Relaxed structures: NaBaHfNbO6

In NaBaHfNbO6, every Hf atom was replaced by Zr or Sn. Each began in the structure of NaBaHfNbO6, and the atoms and the lattice relaxed within its symmetry.

NaBaHfNbO6 (F-43m), relaxed in PBEsol (VASP):
{"group": "F-43m", "cell": {"a": 8.106}, "sites": [["Ba", "4c", 0.25, 0.25, 0.25], ["Hf", "4a", 0, 0, 0], ["Na", "4d", 0.25, 0.25, 0.75], ["Nb", "4b", 0, 0, 0.5], ["O", "24f", 0, 0, 0.255]]}

NaBaZrNbO6 (F-43m), relaxed in PBEsol (VASP):
{"group": "F-43m", "cell": {"a": 8.145}, "sites": [["Ba", "4c", 0.25, 0.25, 0.25], ["Na", "4d", 0.25, 0.25, 0.75], ["Nb", "4b", 0, 0, 0.5], ["O", "24f", 0, 0, 0.2562], ["Zr", "4a", 0, 0, 0]]}
